Relaxed structures: Sc4Ge2N

In Sc4Ge2N, one N atom in 5 was replaced by C or S. All runs used one cell of 35 atoms, in which the atoms and the lattice relaxed.

Sc4Ge2N (I4/mmm), relaxed in HSE06:
{"group": "I4/mmm", "cell": {"a": 4.231, "c": 14.249}, "sites": [["Ge", "4e", 0, 0, 0.3593], ["N", "2a", 0, 0, 0], ["Sc", "4c", 0, 0.5, 0], ["Sc", "4e", 0, 0, 0.1644]]}

Sc4Ge2N (I4/mmm), relaxed in HSE12s:
{"group": "I4/mmm", "cell": {"a": 4.227, "c": 14.279}, "sites": [["Ge", "4e", 0, 0, 0.3595], ["N", "2a", 0, 0, 0], ["Sc", "4c", 0, 0.5, 0], ["Sc", "4e", 0, 0, 0.1648]]}

C substituting for N in Sc4Ge2N (I4/mmm), 1 in 5, relaxed in r2SCAN:
{"group": "I4/m", "cell": {"a": 9.526, "c": 14.203}, "sites": [["C", "2a", 0, 0, 0], ["Ge", "4e", 0, 0, 0.3595], ["Ge", "16i", 0.1007, 0.3012, 0.1406], ["N", "8h", 0.0982, 0.2994, 0.5], ["Sc", "4c", 0, 0.5, 0], ["Sc", "4e", 0, 0, 0.1626], ["Sc", "8h", 0.1004, 0.8006, 0.5], ["Sc", "8h", 0.1009, 0.7978, 0], ["Sc", "16i", 0.0988, 0.2995, 0.3359]]}

C substituting for N in Sc4Ge2N (I4/mmm), 1 in 5, relaxed in PBEsol:
{"group": "I4/m", "cell": {"a": 9.452, "c": 14.075}, "sites": [["C", "2a", 0, 0, 0], ["Ge", "4e", 0, 0, 0.3597], ["Ge", "16i", 0.1005, 0.3008, 0.1404], ["N", "8h", 0.0983, 0.2994, 0.5], ["Sc", "4c", 0, 0.5, 0], ["Sc", "4e", 0, 0, 0.1626], ["Sc", "8h", 0.1005, 0.8006, 0.5], ["Sc", "8h", 0.1009, 0.7977, 0], ["Sc", "16i", 0.0989, 0.2996, 0.3365]]}

C substituting for N in Sc4Ge2N (I4/mmm), 1 in 5, relaxed in HSE06:
{"group": "I4/m", "cell": {"a": 9.513, "c": 14.207}, "sites": [["C", "2a", 0, 0, 0], ["Ge", "4e", 0, 0, 0.3594], ["Ge", "16i", 0.1008, 0.3014, 0.1406], ["N", "8h", 0.0982, 0.2994, 0.5], ["Sc", "4c", 0, 0.5, 0], ["Sc", "4e", 0, 0, 0.1623], ["Sc", "8h", 0.1004, 0.8005, 0.5], ["Sc", "8h", 0.101, 0.7979, 0], ["Sc", "16i", 0.099, 0.2996, 0.3358]]}

C substituting for N in Sc4Ge2N (I4/mmm), 1 in 5, relaxed in HSE12s:
{"group": "I4/m", "cell": {"a": 9.505, "c": 14.233}, "sites": [["C", "2a", 0, 0, 0], ["Ge", "4e", 0, 0, 0.3594], ["Ge", "16i", 0.1009, 0.3015, 0.1405], ["N", "8h", 0.0982, 0.2993, 0.5], ["Sc", "4c", 0, 0.5, 0], ["Sc", "4e", 0, 0, 0.1623], ["Sc", "8h", 0.1003, 0.8006, 0.5], ["Sc", "8h", 0.1011, 0.7977, 0], ["Sc", "16i", 0.099, 0.2996, 0.3355]]}

S substituting for N in Sc4Ge2N (I4/mmm), 1 in 5, relaxed in r2SCAN:
{"group": "I4/m", "cell": {"a": 9.639, "c": 14.25}, "sites": [["Ge", "4e", 0, 0, 0.3625], ["Ge", "16i", 0.1012, 0.3012, 0.1402], ["N", "8h", 0.0927, 0.2975, 0.5], ["S", "2a", 0, 0, 0], ["Sc", "4c", 0, 0.5, 0], ["Sc", "4e", 0, 0, 0.1732], ["Sc", "8h", 0.1012, 0.8021, 0.5], ["Sc", "8h", 0.1064, 0.7844, 0], ["Sc", "16i", 0.0963, 0.2983, 0.3357]]}

S substituting for N in Sc4Ge2N (I4/mmm), 1 in 5, relaxed in PBEsol:
{"group": "I4/m", "cell": {"a": 9.562, "c": 14.121}, "sites": [["Ge", "4e", 0, 0, 0.3629], ["Ge", "16i", 0.1011, 0.3006, 0.14], ["N", "8h", 0.0925, 0.2976, 0.5], ["S", "2a", 0, 0, 0], ["Sc", "4c", 0, 0.5, 0], ["Sc", "4e", 0, 0, 0.173], ["Sc", "8h", 0.1016, 0.802, 0.5], ["Sc", "8h", 0.1063, 0.7847, 0], ["Sc", "16i", 0.0967, 0.2984, 0.3364]]}

S substituting for N in Sc4Ge2N (I4/mmm), 1 in 5, relaxed in HSE06:
{"group": "I4/m", "cell": {"a": 9.626, "c": 14.243}, "sites": [["Ge", "4e", 0, 0, 0.3624], ["Ge", "16i", 0.1015, 0.3013, 0.1401], ["N", "8h", 0.0929, 0.2975, 0.5], ["S", "2a", 0, 0, 0], ["Sc", "4c", 0, 0.5, 0], ["Sc", "4e", 0, 0, 0.1721], ["Sc", "8h", 0.1009, 0.8023, 0.5], ["Sc", "8h", 0.106, 0.7847, 0], ["Sc", "16i", 0.0964, 0.2979, 0.3355]]}

S substituting for N in Sc4Ge2N (I4/mmm), 1 in 5, relaxed in HSE12s:
{"group": "I4/m", "cell": {"a": 9.615, "c": 14.278}, "sites": [["Ge", "4e", 0, 0, 0.3624], ["Ge", "16i", 0.1013, 0.3012, 0.1399], ["N", "8h", 0.0929, 0.2975, 0.5], ["S", "2a", 0, 0, 0], ["Sc", "4c", 0, 0.5, 0], ["Sc", "4e", 0, 0, 0.1725], ["Sc", "8h", 0.1008, 0.8023, 0.5], ["Sc", "8h", 0.1062, 0.7844, 0], ["Sc", "16i", 0.0962, 0.2979, 0.3349]]}
